Trigonal Ta3Rh3Cu4 from first principles

Ta3Rh3Cu4 was derived from Ti3Co3Cu4 (P3m1; itself made from Ti by substitution) by replacing Ti by Ta, then replacing Co by Rh.

How was it computed?
Structure relaxed by r2SCAN in the program VASP. Relaxed separately: the machine-learned potential MACE-MPA-0.

Computing times, on virtual CPUs of a shared Intel Xeon server
Method | k-points | One run
r2SCAN (VASP) | 13×13×2 | not given
r2SCAN (GPAW) | 13×13×2 | 13 min on 8 CPUs
r2SCAN-L (VASP) | 13×13×2 | not given
MACE-MPA-0 | n/a | under 1 s on 1 CPU
One run is the wall time to compute the 10-atom cell from scratch, at fixed geometry with those k-points, plus any analysis of its bands, orbitals and charges, which differs between methods.

The density of states is a broadened average over interpolated bands, and can be 20% or more from the value at the Fermi level itself.

Where are the atoms?
The crystal is trigonal (P3m1). Its primitive cell in POSCAR format:
Ta3Rh3Cu4
1.0
2.7568 0 0
-1.3784 2.3874 0
0 0 22.0206
Ta Rh Cu
3 3 4
Direct
0.3333 0.6667 0.0486
0.3333 0.6667 0.4465
0.3333 0.6667 0.6551
0.6667 0.3333 0.1494
0.3333 0.6667 0.2497
0.3333 0.6667 0.8516
0.6667 0.3333 0.345
0.6667 0.3333 0.5508
0.6667 0.3333 0.7566
0.6667 0.3333 0.9467

What does the calculation predict?
Property | Method and value
Formation energy (eV/atom) | r2SCAN gives 0.151, MACE-MPA-0 gives 0.122
Volume per atom (Å³) | r2SCAN gives 14.49, MACE-MPA-0 gives 14.68
Bulk modulus (GPa) | MACE-MPA-0 gives 161
Density of states at E_F (states/eV per atom) | r2SCAN gives 1.01

It has no band gap in r2SCAN.

What is known of its stability?
At 0 K, MACE-MPA-0 finds no imaginary vibration in a supercell of 40 atoms. In r2SCAN it is unstable against its elements.